Relaxed structures: MnB4

Biaxial strain was applied to MnB4 in the (001) plane. Positive strain is tensile. The atoms and the rest of the lattice relaxed, so that the only stress is the imposed one.

MnB4 (Immm), spin-polarized, unstable to distortion according to a learned potential, relaxed in PBEsol (GPAW):
{"group": "Immm", "cell": {"a": 2.935, "b": 4.592, "c": 5.351}, "sites": [["B", "8l", 0, 0.2033, 0.3407], ["Mn", "2a", 0, 0, 0]]}

MnB4 (Immm), +0.5% biaxial strain in the (001) plane, spin-polarized, relaxed in PBEsol (GPAW):
{"group": "Immm", "cell": {"a": 2.949, "b": 4.615, "c": 5.347}, "sites": [["B", "8l", 0, 0.2034, 0.3405], ["Mn", "2a", 0, 0, 0]]}

MnB4 (Immm), +1% biaxial strain in the (001) plane, spin-polarized, relaxed in PBEsol (GPAW):
{"group": "Immm", "cell": {"a": 2.964, "b": 4.638, "c": 5.343}, "sites": [["B", "8l", 0, 0.2035, 0.3403], ["Mn", "2a", 0, 0, 0]]}

MnB4 (Immm), +1.5% biaxial strain in the (001) plane, spin-polarized, relaxed in PBEsol (GPAW):
{"group": "Immm", "cell": {"a": 2.979, "b": 4.661, "c": 5.339}, "sites": [["B", "8l", 0, 0.2036, 0.3401], ["Mn", "2a", 0, 0, 0]]}

MnB4 (Immm), +1.5% biaxial strain in the (001) plane, other dimensions held, spin-polarized, relaxed in PBEsol (GPAW):
{"group": "Immm", "cell": {"a": 2.979, "b": 4.661, "c": 5.351}, "sites": [["B", "8l", 0, 0.2036, 0.3402], ["Mn", "2a", 0, 0, 0]]}
